Crystal record: La2Ni2Ga (Immm)

This crystal was modelled from Y2Ni2Ga (Immm) by replacing Y by La.

The geometry is from PBEsol (VASP, 500 eV cutoff) under symmetry constraints. Single-point runs followed with the hybrid HSE06 (our DFT code) and MVS (VASP). Values from the machine-learned potential SevenNet-l3i5 follow a separate relaxation.

Computing times, on virtual CPUs of a shared AMD EPYC server
Method | k-points | One run
PBEsol (VASP) | 11×11×11 | not given
MVS (VASP) | 11×11×11 | not given
r2SCAN (our DFT code) | 11×11×11 | 72 s on 1 CPU
HSE06 (our DFT code) | 9×9×9 | 7.8 min on 8 CPUs
HISS (our DFT code) | 9×9×9 | 8.5 min on 8 CPUs
SevenNet-l3i5 | n/a | under 1 s on 1 CPU
One run is the wall time to compute the 5-atom cell from scratch, at fixed geometry with those k-points, plus any analysis of its bands, orbitals and charges, which differs between methods.

The properties listed below are for a state with no moment on Ni. HSE06 tends to make a metal's bands too wide and its moments too large, so a GGA is often nearer to measurement. MVS is the meta-GGA “made very simple”, a forerunner of SCAN. The density of states is a broadened average over interpolated bands, and can be 20% or more from the value at the Fermi level itself.

data_La2Ni2Ga
_symmetry_space_group_name_H-M 'Immm'
_symmetry_Int_Tables_number 71
_cell_length_a 4.293
_cell_length_b 5.417
_cell_length_c 8.47
_cell_angle_alpha 90
_cell_angle_beta 90
_cell_angle_gamma 90
loop_
_atom_site_label
_atom_site_fract_x
_atom_site_fract_y
_atom_site_fract_z
Ni1 0 0.2588 0
Ga1 0.5 0 0
La1 0 0 0.2986

At 0 K, PBEsol in our DFT code finds no imaginary vibration at the zone centre.

Formation energy (eV/atom): PBEsol gives −0.475, SevenNet-l3i5 gives −0.503
Volume per atom (Å³): PBEsol gives 19.70, SevenNet-l3i5 gives 20.64
Bulk modulus (GPa): SevenNet-l3i5 gives 82
Density of states at E_F (states/eV per atom): PBEsol gives 0.75, HSE06 gives 0.51, MVS gives 0.69
Shear modulus (GPa): SevenNet-l3i5 gives 17
Debye temperature from elasticity (K): SevenNet-l3i5 gives 183
Highest phonon at Γ (cm⁻¹): SevenNet-l3i5 gives 156

It has no band gap in PBEsol, and the states at the Fermi level are mainly Ni d and La d. It has none in HSE06 or HISS either.